Relaxed structures: LaLuTa2O8

Biaxial strain was applied to LaLuTa2O8 in the (100) plane. Positive strain is tensile. Indices refer to the conventional cell of the ordered crystal (C2). The atoms and the rest of the lattice relaxed, so that the only stress is the imposed one.

LaLuTa2O8 (C2), -1.2% biaxial strain in the (100) plane, relaxed in PBEsol (GPAW):
{"group": "C2", "cell": {"a": 7.013, "b": 10.933, "c": 5.014, "beta": 128.96}, "sites": [["La", "2b", 0, 0.6334, 0.5], ["Lu", "2a", 0, 0.3657, 0], ["O", "4c", 0.1397, 0.2128, 0.3898], ["O", "4c", 0.1698, 0.7929, 0.9324], ["O", "4c", 0.2331, 0.9661, 0.4683], ["O", "4c", 0.2371, 0.0285, 0.957], ["Ta", "2a", 0, 0.9024, 0], ["Ta", "2b", 0, 0.0978, 0.5]]}

LaLuTa2O8 (C2), -2.4% biaxial strain in the (100) plane, relaxed in PBEsol (GPAW):
{"group": "C2", "cell": {"a": 7.005, "b": 10.8, "c": 4.954, "beta": 128.2}, "sites": [["La", "2b", 0, 0.6334, 0.5], ["Lu", "2a", 0, 0.3657, 0], ["O", "4c", 0.141, 0.2144, 0.3897], ["O", "4c", 0.1719, 0.7911, 0.9357], ["O", "4c", 0.2314, 0.9658, 0.4689], ["O", "4c", 0.2349, 0.0289, 0.9575], ["Ta", "2a", 0, 0.9024, 0], ["Ta", "2b", 0, 0.0983, 0.5]]}

LaLuTa2O8 (C2), -3.6% biaxial strain in the (100) plane, relaxed in PBEsol (GPAW):
{"group": "C2", "cell": {"a": 6.999, "b": 10.667, "c": 4.893, "beta": 127.44}, "sites": [["La", "2b", 0, 0.6332, 0.5], ["Lu", "2a", 0, 0.3659, 0], ["O", "4c", 0.1426, 0.2158, 0.3897], ["O", "4c", 0.1743, 0.7893, 0.9396], ["O", "4c", 0.2297, 0.9654, 0.4693], ["O", "4c", 0.2329, 0.0294, 0.9578], ["Ta", "2a", 0, 0.9022, 0], ["Ta", "2b", 0, 0.0989, 0.5]]}

LaLuTa2O8 (C2), -3.6% biaxial strain in the (100) plane, other dimensions held, relaxed in PBEsol (GPAW):
{"group": "C2", "cell": {"a": 6.919, "b": 10.667, "c": 4.893, "beta": 128.71}, "sites": [["La", "2b", 0, 0.6331, 0.5], ["Lu", "2a", 0, 0.3678, 0], ["O", "4c", 0.1461, 0.2173, 0.3958], ["O", "4c", 0.1777, 0.788, 0.9441], ["O", "4c", 0.233, 0.9666, 0.4718], ["O", "4c", 0.2358, 0.0272, 0.9592], ["Ta", "2a", 0, 0.9003, 0], ["Ta", "2b", 0, 0.1006, 0.5]]}
